Crystal record: IrCo4Al2 (R3m)

This crystal was modelled from IrCo4Ni2 (R3m; itself made from Co by substitution) by replacing Ni by Al.

We optimised the atoms and lattice with plane-wave PBEsol in VASP, keeping the symmetry. For comparison we relaxed it with the machine-learned potential MACE-MPA-0.

Computing times, on virtual CPUs of a shared Intel Xeon server
Method | k-points | One run
PBEsol (VASP) | 15×15×15 | not given
MACE-MPA-0 | n/a | under 1 s on 1 CPU
PBEsol+DMFT (w2dynamics) | 14×14×14 | 14 min on 16 CPUs
One run is the wall time to compute the 7-atom cell from scratch, at fixed geometry with those k-points, plus any analysis of its bands, orbitals and charges, which differs between methods. DMFT's k-points and times are for primitive cells, which can have fewer atoms, and one run covers its bands and all the iterations of its loop.

The density of states is a broadened average over interpolated bands, and can be 20% or more from the value at the Fermi level itself. The spins were started parallel, and another order may lie lower.

The crystal is trigonal (R3m). Its primitive cell in POSCAR format:
IrCo4Al2
1.0
1.3205 -2.2871 0
1.3205 2.2871 0
-1.3205 -0.7624 13.8439
Co Al Ir
4 2 1
Direct
0.7176 0.4352 0.1527
0.4291 0.8582 0.2873
0.858 0.7159 0.5739
0.5693 0.1386 0.708
0.1436 0.2873 0.4309
0.2826 0.5652 0.8478
0.9998 0.9997 0.9995

Property | PBEsol | MACE-MPA-0
Formation energy (eV/atom) | −0.096 | −0.102
Spin moment per atom (μB) | 0.72 | n/a
Volume per atom (Å³) | 11.95 | 12.51
Bulk modulus (GPa) | n/a | 180
Density of states at E_F (states/eV per atom) | 0.98 | n/a

It has no band gap in PBEsol, and the states at the Fermi level are mainly Co d. Dynamical mean-field theory (PBEsol+DMFT in w2dynamics; U = 7.3 eV and J = 0.88 eV on Co d) describes the paramagnet at 600 K. Such results depend on U and J. The paramagnet is a Fermi liquid. It has a mass enhancement of 2.0 and unscreened d moments of up to 0.9 μB.

At 0 K, MACE-MPA-0 finds no imaginary vibration at the zone centre.